Relaxed structures: Au5Ag6Ga

Films of Au5Ag6Ga with (001) faces were cut to different thicknesses. Each has the bulk's composition, and bare surfaces. Indices refer to the conventional cell of the ordered crystal (Immm). On the tetragonal axes of the simpler crystal in which Ga and Au aren't told apart, (001) is of the type {110}. The in-plane lattice was held at the bulk's, and all atoms relaxed.

Au5Ag6Ga (Immm), relaxed in PBEsol:
{"group": "Immm", "cell": {"a": 4.022, "b": 8.335, "c": 11.946}, "sites": [["Ag", "4g", 0, 0.2458, 0], ["Ag", "8l", 0, 0.2509, 0.3331], ["Au", "2b", 0, 0.5, 0.5], ["Au", "4i", 0, 0, 0.1696], ["Au", "4j", 0, 0.5, 0.1578], ["Ga", "2c", 0, 0, 0.5]]}

The (001) surface of Au5Ag6Ga (Immm), 6.0 Å film, relaxed in r2SCAN:
12
Lattice="4.0315 0 0 0 8.47 0 0 0 17.0511" pbc="T T F"
Ag 0 2.124 6.492
Ag 0 6.346 6.492
Au 2.016 4.235 6.559
Au 2.016 0 6.708
Ga 0 0 8.526
Ag 2.016 2.168 8.526
Au 0 4.235 8.526
Ag 2.016 6.302 8.526
Au 2.016 0 10.343
Au 2.016 4.235 10.492
Ag 0 2.124 10.559
Ag 0 6.346 10.559

The (001) surface of Au5Ag6Ga (Immm), 6.0 Å film, relaxed in PBEsol:
12
Lattice="4.022 0 0 0 8.3352 0 0 0 17.0511" pbc="T T F"
Ag 0 2.08 6.529
Ag 0 6.255 6.529
Au 2.011 4.168 6.584
Au 2.011 0 6.711
Ga 0 0 8.526
Ag 2.011 2.128 8.526
Au 0 4.168 8.526
Ag 2.011 6.207 8.526
Au 2.011 0 10.34
Ag 0 2.08 10.522
Au 2.011 4.168 10.467
Ag 0 6.255 10.522

The (001) surface of Au5Ag6Ga (Immm), 11.9 Å film, relaxed in r2SCAN:
24
Lattice="4.0315 0 0 0 8.47 0 0 0 23.023" pbc="T T F"
Ag 0 2.118 6.408
Ag 0 6.352 6.408
Au 2.016 4.235 6.46
Au 2.016 0 6.679
Ga 0 0 8.44
Ag 2.016 2.194 8.464
Au 0 4.235 8.473
Ag 2.016 6.276 8.464
Au 2.016 0 10.328
Ag 0 2.142 10.495
Ag 0 6.328 10.495
Au 2.016 4.235 10.586
Au 0 0 12.437
Ag 2.016 2.093 12.528
Ag 2.016 6.377 12.528
Au 0 4.235 12.695
Au 2.016 0 14.55
Ag 0 2.041 14.559
Ga 2.016 4.235 14.583
Ag 0 6.429 14.559
Au 0 4.235 16.344
Au 0 0 16.563
Ag 2.016 2.117 16.615
Ag 2.016 6.353 16.615

The (001) surface of Au5Ag6Ga (Immm), 11.9 Å film, relaxed in PBEsol:
24
Lattice="4.022 0 0 0 8.3352 0 0 0 23.023" pbc="T T F"
Ag 0 2.078 6.496
Au 2.011 4.168 6.539
Ag 0 6.257 6.496
Au 2.011 0 6.729
Ga 0 0 8.495
Ag 2.011 2.148 8.512
Au 0 4.168 8.507
Ag 2.011 6.187 8.512
Au 2.011 0 10.374
Ag 0 2.104 10.508
Ag 0 6.231 10.508
Au 2.011 4.168 10.579
Au 0 0 12.444
Ag 2.011 2.064 12.515
Ag 2.011 6.271 12.515
Au 0 4.168 12.649
Au 2.011 0 14.516
Ag 0 2.019 14.511
Ga 2.011 4.168 14.528
Ag 0 6.316 14.511
Au 0 4.168 16.294
Au 0 0 16.483
Ag 2.011 2.089 16.527
Ag 2.011 6.246 16.527

The (001) surface of Au5Ag6Ga (Immm), 17.9 Å film, relaxed in r2SCAN:
36
Lattice="4.0315 0 0 0 8.47 0 0 0 28.9949" pbc="T T F"
Ag 0 2.12 6.363
Au 2.016 4.235 6.431
Ag 0 6.35 6.363
Au 2.016 0 6.614
Ga 0 0 8.385
Ag 2.016 2.182 8.416
Au 0 4.235 8.417
Ag 2.016 6.289 8.416
Au 2.016 0 10.297
Ag 0 2.138 10.438
Ag 0 6.332 10.438
Au 2.016 4.235 10.513
Au 0 0 12.405
Ag 2.016 2.092 12.46
Ag 2.016 6.378 12.46
Au 0 4.235 12.616
Au 2.016 0 14.497
Ag 0 2.062 14.497
Ga 2.016 4.235 14.497
Ag 0 6.408 14.497
Au 0 4.235 16.379
Ag 2.016 2.092 16.535
Ag 2.016 6.378 16.535
Au 0 0 16.59
Au 2.016 4.235 18.482
Ag 0 2.138 18.557
Ag 0 6.332 18.557
Au 2.016 0 18.698
Ga 0 0 20.61
Ag 2.016 2.182 20.579
Au 0 4.235 20.578
Ag 2.016 6.289 20.579
Au 2.016 0 22.381
Ag 0 2.12 22.632
Au 2.016 4.235 22.564
Ag 0 6.35 22.632

The (001) surface of Au5Ag6Ga (Immm), 17.9 Å film, relaxed in PBEsol:
36
Lattice="4.022 0 0 0 8.3352 0 0 0 28.9949" pbc="T T F"
Ag 0 2.078 6.494
Ag 0 6.257 6.494
Au 2.011 4.168 6.553
Au 2.011 0 6.708
Ga 0 0 8.48
Ag 2.011 2.139 8.505
Au 0 4.168 8.501
Ag 2.011 6.196 8.505
Au 2.011 0 10.376
Ag 0 2.098 10.497
Ag 0 6.237 10.497
Au 2.011 4.168 10.559
Au 0 0 12.448
Ag 2.011 2.064 12.492
Ag 2.011 6.272 12.492
Au 0 4.168 12.623
Au 2.011 0 14.497
Ag 0 2.039 14.497
Ga 2.011 4.168 14.497
Ag 0 6.296 14.497
Au 0 4.168 16.372
Au 0 0 16.547
Ag 2.011 2.064 16.502
Ag 2.011 6.272 16.502
Au 2.011 4.168 18.436
Ag 0 2.098 18.498
Ag 0 6.237 18.498
Au 2.011 0 18.619
Ga 0 0 20.515
Ag 2.011 2.139 20.49
Au 0 4.168 20.493
Ag 2.011 6.196 20.49
Au 2.011 0 22.287
Au 2.011 4.168 22.442
Ag 0 2.078 22.501
Ag 0 6.257 22.501
